Relaxed structures: Sc2Se3

A uniaxial stress strained Sc2Se3 along [010]. Positive strain is tensile. The atoms and the rest of the lattice relaxed, so that the only stress is the imposed one.

Sc2Se3 (Immm), relaxed in SCAN+rVV10 (VASP):
{"group": "Immm", "cell": {"a": 3.817, "b": 5.381, "c": 11.808}, "sites": [["Sc", "4i", 0, 0, 0.1612], ["Se", "2b", 0, 0.5, 0.5], ["Se", "4j", 0, 0.5, 0.179]]}

Sc2Se3 (Immm), relaxed in LAK (VASP):
{"group": "Immm", "cell": {"a": 3.871, "b": 5.445, "c": 12.053}, "sites": [["Sc", "4i", 0, 0, 0.1604], ["Se", "2b", 0, 0.5, 0.5], ["Se", "4j", 0, 0.5, 0.1827]]}

Sc2Se3 (Immm), relaxed in LDA (SIESTA):
{"group": "Immm", "cell": {"a": 3.751, "b": 5.303, "c": 11.54}, "sites": [["Sc", "4i", 0, 0, 0.1631], ["Se", "2b", 0, 0.5, 0.5], ["Se", "4j", 0, 0.5, 0.1741]]}

Sc2Se3 (Immm), -0.5% uniaxial strain along [010], relaxed in r2SCAN (VASP):
{"group": "Immm", "cell": {"a": 3.833, "b": 5.368, "c": 11.918}, "sites": [["Sc", "4i", 0, 0, 0.1606], ["Se", "2b", 0, 0.5, 0.5], ["Se", "4j", 0, 0.5, 0.181]]}

Sc2Se3 (Immm), -0.5% uniaxial strain along [010], relaxed in PBEsol (Quantum ESPRESSO):
{"group": "Immm", "cell": {"a": 3.773, "b": 5.308, "c": 11.663}, "sites": [["Sc", "4i", 0, 0, 0.1625], ["Se", "2b", 0, 0.5, 0.5], ["Se", "4j", 0, 0.5, 0.176]]}

Sc2Se3 (Immm), -0.5% uniaxial strain along [010], relaxed in SCAN+rVV10 (VASP):
{"group": "Immm", "cell": {"a": 3.819, "b": 5.354, "c": 11.823}, "sites": [["Sc", "4i", 0, 0, 0.1609], ["Se", "2b", 0, 0.5, 0.5], ["Se", "4j", 0, 0.5, 0.1793]]}

Sc2Se3 (Immm), -0.5% uniaxial strain along [010], relaxed in LAK (VASP):
{"group": "Immm", "cell": {"a": 3.874, "b": 5.418, "c": 12.073}, "sites": [["Sc", "4i", 0, 0, 0.1601], ["Se", "2b", 0, 0.5, 0.5], ["Se", "4j", 0, 0.5, 0.1831]]}

Sc2Se3 (Immm), -0.5% uniaxial strain along [010], relaxed in LDA (SIESTA):
{"group": "Immm", "cell": {"a": 3.753, "b": 5.277, "c": 11.557}, "sites": [["Sc", "4i", 0, 0, 0.1628], ["Se", "2b", 0, 0.5, 0.5], ["Se", "4j", 0, 0.5, 0.1744]]}

Sc2Se3 (Immm), +0.5% uniaxial strain along [010], relaxed in r2SCAN (VASP):
{"group": "Immm", "cell": {"a": 3.828, "b": 5.422, "c": 11.879}, "sites": [["Sc", "4i", 0, 0, 0.1613], ["Se", "2b", 0, 0.5, 0.5], ["Se", "4j", 0, 0.5, 0.1803]]}

Sc2Se3 (Immm), +0.5% uniaxial strain along [010], relaxed in PBEsol (Quantum ESPRESSO):
{"group": "Immm", "cell": {"a": 3.768, "b": 5.362, "c": 11.632}, "sites": [["Sc", "4i", 0, 0, 0.163], ["Se", "2b", 0, 0.5, 0.5], ["Se", "4j", 0, 0.5, 0.1754]]}

Sc2Se3 (Immm), +0.5% uniaxial strain along [010], relaxed in SCAN+rVV10 (VASP):
{"group": "Immm", "cell": {"a": 3.814, "b": 5.408, "c": 11.791}, "sites": [["Sc", "4i", 0, 0, 0.1615], ["Se", "2b", 0, 0.5, 0.5], ["Se", "4j", 0, 0.5, 0.1787]]}

Sc2Se3 (Immm), +0.5% uniaxial strain along [010], relaxed in LAK (VASP):
{"group": "Immm", "cell": {"a": 3.869, "b": 5.472, "c": 12.035}, "sites": [["Sc", "4i", 0, 0, 0.1607], ["Se", "2b", 0, 0.5, 0.5], ["Se", "4j", 0, 0.5, 0.1824]]}

Sc2Se3 (Immm), +0.5% uniaxial strain along [010], relaxed in LDA (SIESTA):
{"group": "Immm", "cell": {"a": 3.749, "b": 5.33, "c": 11.523}, "sites": [["Sc", "4i", 0, 0, 0.1634], ["Se", "2b", 0, 0.5, 0.5], ["Se", "4j", 0, 0.5, 0.1738]]}

Sc2Se3 (Immm), +1% uniaxial strain along [010], relaxed in r2SCAN (VASP):
{"group": "Immm", "cell": {"a": 3.825, "b": 5.449, "c": 11.863}, "sites": [["Sc", "4i", 0, 0, 0.1615], ["Se", "2b", 0, 0.5, 0.5], ["Se", "4j", 0, 0.5, 0.18]]}

Sc2Se3 (Immm), +1% uniaxial strain along [010], relaxed in PBEsol (Quantum ESPRESSO):
{"group": "Immm", "cell": {"a": 3.766, "b": 5.388, "c": 11.617}, "sites": [["Sc", "4i", 0, 0, 0.1633], ["Se", "2b", 0, 0.5, 0.5], ["Se", "4j", 0, 0.5, 0.1751]]}

Sc2Se3 (Immm), +1% uniaxial strain along [010], relaxed in SCAN+rVV10 (VASP):
{"group": "Immm", "cell": {"a": 3.812, "b": 5.435, "c": 11.772}, "sites": [["Sc", "4i", 0, 0, 0.1618], ["Se", "2b", 0, 0.5, 0.5], ["Se", "4j", 0, 0.5, 0.1784]]}

Sc2Se3 (Immm), +1% uniaxial strain along [010], relaxed in LAK (VASP):
{"group": "Immm", "cell": {"a": 3.867, "b": 5.499, "c": 12.031}, "sites": [["Sc", "4i", 0, 0, 0.1607], ["Se", "2b", 0, 0.5, 0.5], ["Se", "4j", 0, 0.5, 0.1825]]}

Sc2Se3 (Immm), +1% uniaxial strain along [010], relaxed in LDA (SIESTA):
{"group": "Immm", "cell": {"a": 3.747, "b": 5.356, "c": 11.506}, "sites": [["Sc", "4i", 0, 0, 0.1637], ["Se", "2b", 0, 0.5, 0.5], ["Se", "4j", 0, 0.5, 0.1735]]}

Sc2Se3 (Immm), +1% uniaxial strain along [010], other dimensions held, relaxed in r2SCAN (VASP):
{"group": "Immm", "cell": {"a": 3.83, "b": 5.449, "c": 11.899}, "sites": [["Sc", "4i", 0, 0, 0.1613], ["Se", "2b", 0, 0.5, 0.5], ["Se", "4j", 0, 0.5, 0.1807]]}

Sc2Se3 (Immm), +1% uniaxial strain along [010], other dimensions held, relaxed in PBEsol (Quantum ESPRESSO):
{"group": "Immm", "cell": {"a": 3.771, "b": 5.388, "c": 11.647}, "sites": [["Sc", "4i", 0, 0, 0.163], ["Se", "2b", 0, 0.5, 0.5], ["Se", "4j", 0, 0.5, 0.1758]]}

Sc2Se3 (Immm), +1% uniaxial strain along [010], other dimensions held, relaxed in SCAN+rVV10 (VASP):
{"group": "Immm", "cell": {"a": 3.816, "b": 5.435, "c": 11.809}, "sites": [["Sc", "4i", 0, 0, 0.1615], ["Se", "2b", 0, 0.5, 0.5], ["Se", "4j", 0, 0.5, 0.1792]]}

Sc2Se3 (Immm), +1% uniaxial strain along [010], other dimensions held, relaxed in LAK (VASP):
{"group": "Immm", "cell": {"a": 3.871, "b": 5.499, "c": 12.053}, "sites": [["Sc", "4i", 0, 0, 0.1605], ["Se", "2b", 0, 0.5, 0.5], ["Se", "4j", 0, 0.5, 0.1829]]}

Sc2Se3 (Immm), +1% uniaxial strain along [010], other dimensions held, relaxed in LDA (SIESTA):
{"group": "Immm", "cell": {"a": 3.751, "b": 5.356, "c": 11.541}, "sites": [["Sc", "4i", 0, 0, 0.1634], ["Se", "2b", 0, 0.5, 0.5], ["Se", "4j", 0, 0.5, 0.1742]]}
